Relaxed structures: Pb3SnSe2Te2

One point defect at a time was put into Pb3SnSe2Te2: Sn-on-Se antisite (next to 6 Pb); Te-on-Se antisite (next to 6 Pb); Te vacancy (next to 6 Pb). The perfect cell has 32 atoms. Its lattice was held, and the atoms relaxed.

Pb3SnSe2Te2 (R3m), relaxed in r2SCAN (our DFT code):
{"group": "R3m", "cell": {"a": 4.466, "c": 43.742}, "sites": [["Pb", "3a", 0, 0, 0.1256], ["Pb", "3a", 0, 0, 0.3798], ["Pb", "3a", 0, 0, 0.6234], ["Se", "3a", 0, 0, 0.4999], ["Se", "3a", 0, 0, 0.7537], ["Sn", "3a", 0, 0, 0.8693], ["Te", "3a", 0, 0, 0.0024], ["Te", "3a", 0, 0, 0.2459]]}

Pb3SnSe2Te2 (R3m), relaxed in LDA (VASP):
{"group": "R3m", "cell": {"a": 4.373, "c": 42.831}, "sites": [["Pb", "3a", 0, 0, 0.3764], ["Pb", "3a", 0, 0, 0.6197], ["Pb", "3a", 0, 0, 0.8742], ["Se", "3a", 0, 0, 0.2464], ["Se", "3a", 0, 0, 0.5004], ["Sn", "3a", 0, 0, 0.1309], ["Te", "3a", 0, 0, 0.7545], ["Te", "3a", 0, 0, 0.9976]]}

A neutral Sn-on-Se antisite (next to 6 Pb) in Pb3SnSe2Te2 (R3m), 32-atom cell, relaxed in r2SCAN (our DFT code):
{"group": "R3m", "cell": {"a": 8.931, "c": 43.742}, "sites": [["Pb", "3a", 0, 0, 0.127], ["Pb", "3a", 0, 0, 0.3806], ["Pb", "3a", 0, 0, 0.6254], ["Pb", "9b", 0.0002, 0.5001, 0.6246], ["Pb", "9b", 0.1675, 0.335, 0.4601], ["Pb", "9b", 0.1685, 0.3369, 0.7153], ["Se", "3a", 0, 0, 0.5001], ["Se", "9b", 0.1673, 0.3346, 0.0855], ["Se", "9b", 0.1696, 0.3392, 0.8323], ["Sn", "3a", 0, 0, 0.7525], ["Sn", "3a", 0, 0, 0.8713], ["Sn", "9b", 0.0015, 0.5008, 0.8698], ["Te", "3a", 0, 0, 0.2445], ["Te", "3a", 0, 0, 0.9999], ["Te", "9b", 0.0003, 0.5002, 0.001], ["Te", "9b", 0.0014, 0.5007, 0.2443]]}

A neutral Sn-on-Se antisite (next to 6 Pb) in Pb3SnSe2Te2 (R3m), 32-atom cell, relaxed in PBEsol (our DFT code):
{"group": "R3m", "cell": {"a": 8.812, "c": 43.173}, "sites": [["Pb", "3a", 0, 0, 0.1261], ["Pb", "3a", 0, 0, 0.3799], ["Pb", "3a", 0, 0, 0.624], ["Pb", "9b", 0.0007, 0.5004, 0.6241], ["Pb", "9b", 0.0013, 0.5007, 0.1262], ["Pb", "9b", 0.1677, 0.3353, 0.7145], ["Se", "3a", 0, 0, 0.5006], ["Se", "9b", 0.1669, 0.3339, 0.0863], ["Se", "9b", 0.1685, 0.337, 0.8331], ["Sn", "3a", 0, 0, 0.753], ["Sn", "3a", 0, 0, 0.8697], ["Sn", "9b", 0.0016, 0.5008, 0.8694], ["Te", "3a", 0, 0, 0.0006], ["Te", "3a", 0, 0, 0.2453], ["Te", "9b", 0.001, 0.5005, 0.2449], ["Te", "9b", 0.1668, 0.3336, 0.335]]}

A neutral Sn-on-Se antisite (next to 6 Pb) in Pb3SnSe2Te2 (R3m), 32-atom cell, relaxed in LDA (VASP):
{"group": "R3m", "cell": {"a": 8.747, "c": 42.831}, "sites": [["Pb", "3a", 0, 0, 0.1261], ["Pb", "3a", 0, 0, 0.3802], ["Pb", "3a", 0, 0, 0.6239], ["Pb", "9b", 0.0008, 0.5004, 0.624], ["Pb", "9b", 0.0013, 0.5007, 0.1262], ["Pb", "9b", 0.1675, 0.3351, 0.7146], ["Se", "3a", 0, 0, 0.5006], ["Se", "9b", 0.167, 0.3339, 0.0865], ["Se", "9b", 0.1684, 0.3369, 0.833], ["Sn", "3a", 0, 0, 0.7531], ["Sn", "3a", 0, 0, 0.8694], ["Sn", "9b", 0.0013, 0.5007, 0.8692], ["Te", "3a", 0, 0, 0.0008], ["Te", "3a", 0, 0, 0.2453], ["Te", "9b", 0.0009, 0.5005, 0.2449], ["Te", "9b", 0.1667, 0.3334, 0.3351]]}

A neutral Te-on-Se antisite (next to 6 Pb) in Pb3SnSe2Te2 (R3m), 32-atom cell, relaxed in r2SCAN (our DFT code):
{"group": "R3m", "cell": {"a": 8.931, "c": 43.742}, "sites": [["Pb", "3a", 0, 0, 0.1258], ["Pb", "3a", 0, 0, 0.3799], ["Pb", "3a", 0, 0, 0.6234], ["Pb", "9b", 0.01, 0.505, 0.127], ["Pb", "9b", 0.1675, 0.3351, 0.9564], ["Pb", "9b", 0.171, 0.3421, 0.7119], ["Se", "3a", 0, 0, 0.5018], ["Se", "9b", 0.1669, 0.3338, 0.0871], ["Se", "9b", 0.1669, 0.3338, 0.8334], ["Sn", "3a", 0, 0, 0.8691], ["Sn", "9b", 0.0022, 0.5011, 0.8698], ["Te", "3a", 0, 0, 0.2456], ["Te", "3a", 0, 0, 0.7532], ["Te", "3a", 0, 0, 0.9998], ["Te", "9b", 0.0002, 0.5001, 0.0024], ["Te", "9b", 0.1667, 0.3335, 0.5792]]}

A neutral Te-on-Se antisite (next to 6 Pb) in Pb3SnSe2Te2 (R3m), 32-atom cell, relaxed in PBEsol (our DFT code):
{"group": "R3m", "cell": {"a": 8.812, "c": 43.173}, "sites": [["Pb", "3a", 0, 0, 0.1259], ["Pb", "3a", 0, 0, 0.3803], ["Pb", "3a", 0, 0, 0.6236], ["Pb", "9b", 0.0097, 0.5048, 0.1272], ["Pb", "9b", 0.168, 0.336, 0.9564], ["Pb", "9b", 0.1717, 0.3434, 0.7121], ["Se", "3a", 0, 0, 0.502], ["Se", "9b", 0.1667, 0.3334, 0.8332], ["Se", "9b", 0.1667, 0.3334, 0.087], ["Sn", "3a", 0, 0, 0.8691], ["Sn", "9b", 0.0019, 0.5009, 0.8696], ["Te", "3a", 0, 0, 0.2454], ["Te", "3a", 0, 0, 0.7532], ["Te", "3a", 0, 0, 0.9995], ["Te", "9b", 0.0002, 0.5001, 0.0023], ["Te", "9b", 0.1667, 0.3334, 0.579]]}

A neutral Te-on-Se antisite (next to 6 Pb) in Pb3SnSe2Te2 (R3m), 32-atom cell, relaxed in LDA (VASP):
{"group": "R3m", "cell": {"a": 8.747, "c": 42.831}, "sites": [["Pb", "3a", 0, 0, 0.126], ["Pb", "3a", 0, 0, 0.3804], ["Pb", "3a", 0, 0, 0.6235], ["Pb", "9b", 0.0099, 0.505, 0.1272], ["Pb", "9b", 0.1681, 0.3363, 0.9565], ["Pb", "9b", 0.172, 0.344, 0.7123], ["Se", "3a", 0, 0, 0.502], ["Se", "9b", 0, 0.5, 0.4998], ["Se", "9b", 0.1667, 0.3334, 0.0871], ["Sn", "3a", 0, 0, 0.869], ["Sn", "9b", 0.0019, 0.501, 0.8695], ["Te", "3a", 0, 0, 0.2453], ["Te", "3a", 0, 0, 0.7533], ["Te", "3a", 0, 0, 0.9996], ["Te", "9b", 0.0001, 0.5001, 0.0024], ["Te", "9b", 0.1667, 0.3333, 0.5789]]}

A neutral Te vacancy (next to 6 Pb) in Pb3SnSe2Te2 (R3m), 32-atom cell, relaxed in r2SCAN (our DFT code):
{"group": "R3m", "cell": {"a": 8.931, "c": 43.742}, "sites": [["Pb", "3a", 0, 0, 0.1237], ["Pb", "3a", 0, 0, 0.378], ["Pb", "3a", 0, 0, 0.6225], ["Pb", "9b", 0.0154, 0.5077, 0.3789], ["Pb", "9b", 0.0188, 0.5094, 0.1267], ["Pb", "9b", 0.0529, 0.5264, 0.6257], ["Se", "3a", 0, 0, 0.4976], ["Se", "3a", 0, 0, 0.7493], ["Se", "9b", 0.1667, 0.3334, 0.0867], ["Se", "9b", 0.1679, 0.3357, 0.8338], ["Sn", "3a", 0, 0, 0.8682], ["Sn", "9b", 0.0246, 0.5123, 0.8712], ["Te", "3a", 0, 0, 0.2473], ["Te", "9b", 0.0017, 0.5009, 0.0014], ["Te", "9b", 0.1672, 0.3343, 0.5793]]}

A neutral Te vacancy (next to 6 Pb) in Pb3SnSe2Te2 (R3m), 32-atom cell, relaxed in PBEsol (our DFT code):
{"group": "R3m", "cell": {"a": 8.812, "c": 43.173}, "sites": [["Pb", "3a", 0, 0, 0.1252], ["Pb", "3a", 0, 0, 0.3794], ["Pb", "3a", 0, 0, 0.6232], ["Pb", "9b", 0.0029, 0.5015, 0.3791], ["Pb", "9b", 0.0085, 0.5043, 0.1265], ["Pb", "9b", 0.0351, 0.5175, 0.626], ["Se", "3a", 0, 0, 0.4994], ["Se", "3a", 0, 0, 0.7501], ["Se", "9b", 0.0011, 0.5005, 0.7526], ["Se", "9b", 0.1668, 0.3337, 0.8327], ["Sn", "3a", 0, 0, 0.8687], ["Sn", "9b", 0.0137, 0.5068, 0.8711], ["Te", "3a", 0, 0, 0.2491], ["Te", "9b", 0.0001, 0.5, 0.2452], ["Te", "9b", 0.0024, 0.5012, 0.001]]}

A neutral Te vacancy (next to 6 Pb) in Pb3SnSe2Te2 (R3m), 32-atom cell, relaxed in LDA (VASP):
{"group": "R3m", "cell": {"a": 8.747, "c": 42.831}, "sites": [["Pb", "3a", 0, 0, 0.1255], ["Pb", "3a", 0, 0, 0.3798], ["Pb", "3a", 0, 0, 0.6233], ["Pb", "9b", 0.0043, 0.5021, 0.1261], ["Pb", "9b", 0.029, 0.5145, 0.626], ["Pb", "9b", 0.1684, 0.3369, 0.7125], ["Se", "3a", 0, 0, 0.4995], ["Se", "3a", 0, 0, 0.7501], ["Se", "9b", 0.0009, 0.5005, 0.7528], ["Se", "9b", 0.1667, 0.3335, 0.8326], ["Sn", "3a", 0, 0, 0.8686], ["Sn", "9b", 0.0095, 0.5048, 0.8707], ["Te", "3a", 0, 0, 0.2493], ["Te", "9b", 0, 0.5, 0.2451], ["Te", "9b", 0.0018, 0.5009, 0.0013]]}
